Relaxed structures: K2CuBiF6

In K2CuBiF6, every K atom was replaced by Na, Rb or Cs. Each began in the structure of K2CuBiF6, and the atoms and the lattice relaxed within its symmetry.

Rb2CuBiF6 (P4/mmm), held on the lattice of K2CuBiF6, relaxed in PBEsol (GPAW):
{"group": "P4/mmm", "cell": {"a": 4.44, "c": 9.195}, "sites": [["Bi", "1b", 0, 0, 0.5], ["Cu", "1a", 0, 0, 0], ["F", "2e", 0, 0.5, 0.5], ["F", "2f", 0, 0.5, 0], ["F", "2g", 0, 0, 0.2567], ["Rb", "2h", 0.5, 0.5, 0.1874]]}
